Relaxed structures: SnSb2Te4

In SnSb2Te4, one Te atom in 16 (3-fold site) was replaced by S, Cl or Ge. All runs used one cell of 28 atoms, in which the atoms and the lattice relaxed.

S substituting for Te (3-fold site) in SnSb2Te4 (R-3m), 1 in 16, relaxed in r2SCAN+rVV10:
{"group": "R3m", "cell": {"a": 8.615, "c": 41.958}, "sites": [["S", "3a", 0, 0, 0.1222], ["Sb", "3a", 0, 0, 0.4272], ["Sb", "3a", 0, 0, 0.5733], ["Sb", "9b", 0.167, 0.3341, 0.9082], ["Sb", "9b", 0.1729, 0.3458, 0.7593], ["Sn", "3a", 0, 0, 0], ["Sn", "9b", 0.1679, 0.3358, 0.3338], ["Te", "3a", 0, 0, 0.2893], ["Te", "3a", 0, 0, 0.7141], ["Te", "3a", 0, 0, 0.8685], ["Te", "9b", 0.0001, 0.5001, 0.7117], ["Te", "9b", 0.0007, 0.5004, 0.1324], ["Te", "9b", 0.0021, 0.501, 0.2885], ["Te", "9b", 0.0055, 0.5028, 0.8679]]}

S substituting for Te (3-fold site) in SnSb2Te4 (R-3m), 1 in 16, relaxed in rVV10:
{"group": "R3m", "cell": {"a": 8.821, "c": 41.832}, "sites": [["S", "3a", 0, 0, 0.1252], ["Sb", "3a", 0, 0, 0.4291], ["Sb", "3a", 0, 0, 0.5712], ["Sb", "9b", 0.1673, 0.3346, 0.9061], ["Sb", "9b", 0.1735, 0.347, 0.7614], ["Sn", "3a", 0, 0, 0], ["Sn", "9b", 0.1681, 0.3362, 0.3337], ["Te", "3a", 0, 0, 0.2884], ["Te", "3a", 0, 0, 0.7157], ["Te", "3a", 0, 0, 0.8659], ["Te", "9b", 0.0004, 0.5002, 0.7128], ["Te", "9b", 0.0009, 0.5004, 0.135], ["Te", "9b", 0.0025, 0.5012, 0.2874], ["Te", "9b", 0.0061, 0.5031, 0.8651]]}

Cl substituting for Te (3-fold site) in SnSb2Te4 (R-3m), 1 in 16, relaxed in r2SCAN+rVV10:
{"group": "R3m", "cell": {"a": 8.715, "c": 41.347}, "sites": [["Cl", "3a", 0, 0, 0.1278], ["Sb", "3a", 0, 0, 0.4261], ["Sb", "3a", 0, 0, 0.5738], ["Sb", "9b", 0.0023, 0.5012, 0.5737], ["Sb", "9b", 0.0069, 0.5035, 0.4252], ["Sn", "3a", 0, 0, 0.0007], ["Sn", "9b", 0.0054, 0.5027, 0.9989], ["Te", "3a", 0, 0, 0.2894], ["Te", "3a", 0, 0, 0.7164], ["Te", "3a", 0, 0, 0.8676], ["Te", "9b", 0.0006, 0.5003, 0.289], ["Te", "9b", 0.0035, 0.5018, 0.8681], ["Te", "9b", 0.1671, 0.3343, 0.0455], ["Te", "9b", 0.1672, 0.3344, 0.4656]]}

Cl substituting for Te (3-fold site) in SnSb2Te4 (R-3m), 1 in 16, relaxed in rVV10:
{"group": "R3m", "cell": {"a": 8.905, "c": 41.556}, "sites": [["Cl", "3a", 0, 0, 0.1294], ["Sb", "3a", 0, 0, 0.4287], ["Sb", "3a", 0, 0, 0.5725], ["Sb", "9b", 0.0019, 0.501, 0.5712], ["Sb", "9b", 0.0054, 0.5027, 0.4268], ["Sn", "3a", 0, 0, 0.0016], ["Sn", "9b", 0.0054, 0.5027, 0.9982], ["Te", "3a", 0, 0, 0.2886], ["Te", "3a", 0, 0, 0.7186], ["Te", "3a", 0, 0, 0.8651], ["Te", "9b", 0.0003, 0.5002, 0.1348], ["Te", "9b", 0.0009, 0.5004, 0.2881], ["Te", "9b", 0.0029, 0.5015, 0.8656], ["Te", "9b", 0.1667, 0.3335, 0.047]]}

Ge substituting for Te (3-fold site) in SnSb2Te4 (R-3m), 1 in 16, relaxed in r2SCAN+rVV10:
{"group": "R3m", "cell": {"a": 8.578, "c": 41.461}, "sites": [["Ge", "3a", 0, 0, 0.1365], ["Sb", "3a", 0, 0, 0.4232], ["Sb", "3a", 0, 0, 0.5676], ["Sb", "9b", 0.167, 0.3341, 0.9076], ["Sb", "9b", 0.177, 0.3541, 0.7657], ["Sn", "3a", 0, 0, 0.9954], ["Sn", "9b", 0.1685, 0.3371, 0.3359], ["Te", "3a", 0, 0, 0.2868], ["Te", "3a", 0, 0, 0.7102], ["Te", "3a", 0, 0, 0.8663], ["Te", "9b", 0.0035, 0.5018, 0.711], ["Te", "9b", 0.0037, 0.5018, 0.1338], ["Te", "9b", 0.0046, 0.5023, 0.2865], ["Te", "9b", 0.0088, 0.5044, 0.8642]]}

Ge substituting for Te (3-fold site) in SnSb2Te4 (R-3m), 1 in 16, relaxed in rVV10:
{"group": "R3m", "cell": {"a": 8.786, "c": 41.855}, "sites": [["Ge", "3a", 0, 0, 0.8627], ["Sb", "3a", 0, 0, 0.4329], ["Sb", "3a", 0, 0, 0.5753], ["Sb", "9b", 0.0006, 0.5003, 0.4268], ["Sb", "9b", 0.0186, 0.5093, 0.5669], ["Sn", "3a", 0, 0, 0.0044], ["Sn", "9b", 0.0035, 0.5017, 0.9972], ["Te", "3a", 0, 0, 0.135], ["Te", "3a", 0, 0, 0.2893], ["Te", "3a", 0, 0, 0.714], ["Te", "9b", 0.1676, 0.3353, 0.1984], ["Te", "9b", 0.1682, 0.3363, 0.6218], ["Te", "9b", 0.1688, 0.3377, 0.0476], ["Te", "9b", 0.1709, 0.3418, 0.4702]]}
